Relaxed structures: La2Ir

One point defect at a time was put into La2Ir: La interstitial; H interstitial. The perfect cell has 27 atoms. Its lattice was held, and the atoms relaxed.

La2Ir (P-3m1), relaxed in r2SCAN:
{"group": "P-3m1", "cell": {"a": 4.249, "c": 6.832}, "sites": [["Ir", "1a", 0, 0, 0], ["La", "2d", "1/3", "2/3", 0.2176]]}

La2Ir (P-3m1), relaxed in PBEsol:
{"group": "P-3m1", "cell": {"a": 4.203, "c": 6.539}, "sites": [["Ir", "1a", 0, 0, 0], ["La", "2d", "1/3", "2/3", 0.7746]]}

La2Ir (P-3m1), relaxed in r2SCAN+D3(BJ):
{"group": "P-3m1", "cell": {"a": 4.232, "c": 6.616}, "sites": [["Ir", "1a", 0, 0, 0], ["La", "2d", "1/3", "2/3", 0.7752]]}

A neutral La interstitial in La2Ir (P-3m1), 27-atom cell, relaxed in r2SCAN:
28
Lattice="0 7.3603 6.8323 -6.3742 3.6802 -6.8323 -6.3742 -3.6802 6.8323" pbc="T T T"
La -5.789 5.797 -3.297
La -2.254 1.087 -1.859
La -6.403 1.338 -1.788
La -8.786 4.954 -1.745
La -6.559 8.813 -1.743
La -10.807 1.332 -1.646
La -3.712 4.598 -1.445
Ir -6.337 3.78 -0.475
La -6.4 6.148 1.047
La -8.554 2.465 1.201
La -4.431 2.46 1.51
Ir -2.155 3.699 3.188
La -6.318 1.409 4.972
La -8.61 4.876 5.045
La -4.302 4.937 5.044
Ir -10.692 3.599 6.359
Ir -8.589 7.412 6.517
Ir -6.502 3.673 6.615
Ir -2.232 3.741 6.6
Ir -4.307 7.474 6.615
Ir -6.535 -3.507 6.711
Ir -4.479 0.052 6.708
La -7.164 -0.77 7.664
La -10.66 6.176 8.035
La -6.47 6.188 8.041
La -4.355 2.515 8.133
La -2.232 6.193 8.134
La -8.595 2.607 8.344

A neutral La interstitial in La2Ir (P-3m1), 27-atom cell, relaxed in PBEsol:
28
Lattice="0 7.279 6.5394 -6.3038 3.6395 -6.5394 -6.3038 -3.6395 6.5394" pbc="T T T"
La -5.699 5.716 -3.191
La -2.234 1.042 -1.809
La -6.327 1.307 -1.777
La -8.696 4.859 -1.705
La -6.455 8.741 -1.704
La -10.701 1.325 -1.591
La -3.581 4.497 -1.443
Ir -6.258 3.747 -0.504
Ir -4.284 0.107 -0.179
Ir -0.143 0.175 -0.039
La -6.341 6.086 1.029
La -8.432 2.436 1.198
La -4.387 2.466 1.452
Ir -2.173 3.681 3.109
La -6.22 1.414 4.728
La -8.498 4.826 4.763
La -4.315 4.917 4.814
Ir -10.577 3.547 6.038
Ir -8.493 7.329 6.221
Ir -2.204 3.698 6.257
Ir -6.438 3.655 6.36
Ir -4.424 0.036 6.498
La -7.125 -0.736 7.286
La -10.529 6.086 7.739
La -4.285 2.508 7.84
La -6.436 6.141 7.789
La -2.214 6.096 7.84
La -8.532 2.567 7.994

A neutral La interstitial in La2Ir (P-3m1), 27-atom cell, relaxed in r2SCAN+D3(BJ):
28
Lattice="0 7.3305 6.6165 -6.3484 3.6652 -6.6165 -6.3484 -3.6652 6.6165" pbc="T T T"
La -5.604 5.682 -3.385
La -2.245 1.056 -1.809
La -6.359 1.331 -1.813
La -8.708 4.982 -1.694
La -6.552 8.717 -1.695
La -10.798 1.348 -1.598
La -3.621 4.532 -1.494
Ir -6.304 3.785 -0.52
Ir -4.308 0.12 -0.18
Ir -0.146 0.168 -0.028
La -6.351 6.111 1.076
La -8.481 2.449 1.17
La -4.45 2.484 1.468
Ir -2.251 3.743 3.086
La -6.27 1.415 4.81
La -8.564 4.842 4.803
La -4.325 4.941 4.898
Ir -10.662 3.565 6.093
Ir -8.551 7.38 6.239
Ir -6.489 3.672 6.436
Ir -2.233 3.733 6.479
Ir -4.451 0.042 6.591
La -7.191 -0.738 7.408
La -10.593 6.12 7.786
La -6.487 6.189 7.853
La -4.349 2.501 7.977
La -2.224 6.182 7.978
La -8.607 2.611 8.082

A neutral H interstitial in La2Ir (P-3m1), 27-atom cell, relaxed in r2SCAN:
{"group": "R3m", "cell": {"a": 12.748, "c": 20.497}, "sites": [["H", "3a", 0, 0, 0.0833], ["Ir", "9b", 0.1106, 0.2212, 0.2184], ["Ir", "9b", 0.1109, 0.5555, 0.5512], ["Ir", "9b", 0.111, 0.222, 0.5515], ["La", "3a", 0, 0, 0.2927], ["La", "3a", 0, 0, 0.6246], ["La", "3a", 0, 0, 0.9603], ["La", "9b", 0.2111, 0.1056, 0.1422], ["La", "9b", 0.2214, 0.1107, 0.8123], ["La", "9b", 0.2222, 0.1111, 0.479], ["La", "18c", 0, 0.3342, 0.6232]]}

A neutral H interstitial in La2Ir (P-3m1), 27-atom cell, relaxed in PBEsol:
{"group": "R3m", "cell": {"a": 12.608, "c": 19.618}, "sites": [["H", "3a", 0, 0, 0.0854], ["Ir", "9b", 0.1105, 0.5552, 0.5499], ["Ir", "9b", 0.1107, 0.2215, 0.2195], ["Ir", "9b", 0.1111, 0.2222, 0.5514], ["La", "3a", 0, 0, 0.2961], ["La", "3a", 0, 0, 0.6267], ["La", "3a", 0, 0, 0.9602], ["La", "9b", 0.2113, 0.1056, 0.1403], ["La", "9b", 0.2219, 0.4438, 0.1434], ["La", "9b", 0.2222, 0.4444, 0.4756], ["La", "18c", 0.0007, 0.3326, 0.9592]]}

A neutral H interstitial in La2Ir (P-3m1), 27-atom cell, relaxed in r2SCAN+D3(BJ):
{"group": "R3m", "cell": {"a": 12.697, "c": 19.849}, "sites": [["H", "3a", 0, 0, 0.0842], ["Ir", "9b", 0.1106, 0.5553, 0.5501], ["Ir", "9b", 0.1106, 0.2212, 0.2192], ["Ir", "9b", 0.111, 0.2221, 0.5518], ["La", "3a", 0, 0, 0.2959], ["La", "3a", 0, 0, 0.627], ["La", "3a", 0, 0, 0.9602], ["La", "9b", 0.211, 0.1055, 0.1402], ["La", "9b", 0.2221, 0.4442, 0.1438], ["La", "9b", 0.2222, 0.4444, 0.4761], ["La", "18c", 0.0004, 0.3347, 0.6255]]}
